Relaxed structures: Pt3Au2

In Pt3Au2, every Au atom was replaced by Cu, Pd, Ag or Hg. Each began in the structure of Pt3Au2, and the atoms and the lattice relaxed within its symmetry.

Pt3Au2 (P-3m1), relaxed in MS0 (VASP):
{"group": "P-3m1", "cell": {"a": 2.756, "c": 11.78}, "sites": [["Au", "2d", "1/3", "2/3", 0.7997], ["Pt", "1a", 0, 0, 0], ["Pt", "2d", "1/3", "2/3", 0.4018]]}

Pt3Au2 (P-3m1), relaxed in HISS (our DFT code):
{"group": "P-3m1", "cell": {"a": 2.772, "c": 11.989}, "sites": [["Au", "2d", "1/3", "2/3", 0.7998], ["Pt", "1a", 0, 0, 0], ["Pt", "2d", "1/3", "2/3", 0.4011]]}

Pt3Cu2 (P-3m1), relaxed in MS0 (VASP):
{"group": "P-3m1", "cell": {"a": 2.674, "c": 10.904}, "sites": [["Cu", "2d", "1/3", "2/3", 0.8044], ["Pt", "1a", 0, 0, 0], ["Pt", "2d", "1/3", "2/3", 0.3887]]}

Pt3Pd2 (P-3m1), relaxed in PBEsol (our DFT code):
{"group": "P-3m1", "cell": {"a": 2.742, "c": 11.39}, "sites": [["Pd", "2d", "1/3", "2/3", 0.8021], ["Pt", "1a", 0, 0, 0], ["Pt", "2d", "1/3", "2/3", 0.3975]]}

Pt3Pd2 (P-3m1), relaxed in MS0 (VASP):
{"group": "P-3m1", "cell": {"a": 2.728, "c": 11.343}, "sites": [["Pd", "2d", "1/3", "2/3", 0.8022], ["Pt", "1a", 0, 0, 0], ["Pt", "2d", "1/3", "2/3", 0.3978]]}

Pt3Pd2 (P-3m1), relaxed in HSE06 (our DFT code):
{"group": "P-3m1", "cell": {"a": 2.736, "c": 11.574}, "sites": [["Pd", "2d", "1/3", "2/3", 0.8025], ["Pt", "1a", 0, 0, 0], ["Pt", "2d", "1/3", "2/3", 0.3975]]}

Pt3Hg2 (P-3m1), relaxed in PBEsol (our DFT code):
{"group": "P-3m1", "cell": {"a": 2.909, "c": 11.446}, "sites": [["Hg", "2d", "1/3", "2/3", 0.7978], ["Pt", "1a", 0, 0, 0], ["Pt", "2d", "1/3", "2/3", 0.402]]}

Pt3Hg2 (P-3m1), relaxed in MS0 (VASP):
{"group": "P-3m1", "cell": {"a": 2.882, "c": 11.548}, "sites": [["Hg", "2d", "1/3", "2/3", 0.7971], ["Pt", "1a", 0, 0, 0], ["Pt", "2d", "1/3", "2/3", 0.4033]]}

Pt3Hg2 (P-3m1), relaxed in HISS (our DFT code):
{"group": "P-3m1", "cell": {"a": 2.935, "c": 11.366}, "sites": [["Hg", "2d", "1/3", "2/3", 0.7981], ["Pt", "1a", 0, 0, 0], ["Pt", "2d", "1/3", "2/3", 0.4007]]}

Pt3Hg2 (P-3m1), relaxed in HSE06 (our DFT code):
{"group": "P-3m1", "cell": {"a": 2.944, "c": 11.391}, "sites": [["Hg", "2d", "1/3", "2/3", 0.798], ["Pt", "1a", 0, 0, 0], ["Pt", "2d", "1/3", "2/3", 0.401]]}

Pt3Pd2 (P-3m1), held on the lattice of Pt3Au2, relaxed in r2SCAN (our DFT code):
{"group": "P-3m1", "cell": {"a": 2.794, "c": 11.934}, "sites": [["Pd", "2d", "1/3", "2/3", 0.8019], ["Pt", "1a", 0, 0, 0], ["Pt", "2d", "1/3", "2/3", 0.3977]]}

Pt3Pd2 (P-3m1), held on the lattice of Pt3Au2, relaxed in PBEsol (our DFT code):
{"group": "P-3m1", "cell": {"a": 2.781, "c": 11.787}, "sites": [["Pd", "2d", "1/3", "2/3", 0.8019], ["Pt", "1a", 0, 0, 0], ["Pt", "2d", "1/3", "2/3", 0.3978]]}

Pt3Pd2 (P-3m1), held on the lattice of Pt3Au2, relaxed in MS0 (VASP):
{"group": "P-3m1", "cell": {"a": 2.756, "c": 11.78}, "sites": [["Pd", "2d", "1/3", "2/3", 0.8019], ["Pt", "1a", 0, 0, 0], ["Pt", "2d", "1/3", "2/3", 0.3982]]}

Pt3Pd2 (P-3m1), held on the lattice of Pt3Au2, relaxed in HSE06 (our DFT code):
{"group": "P-3m1", "cell": {"a": 2.781, "c": 11.986}, "sites": [["Pd", "2d", "1/3", "2/3", 0.8025], ["Pt", "1a", 0, 0, 0], ["Pt", "2d", "1/3", "2/3", 0.3979]]}
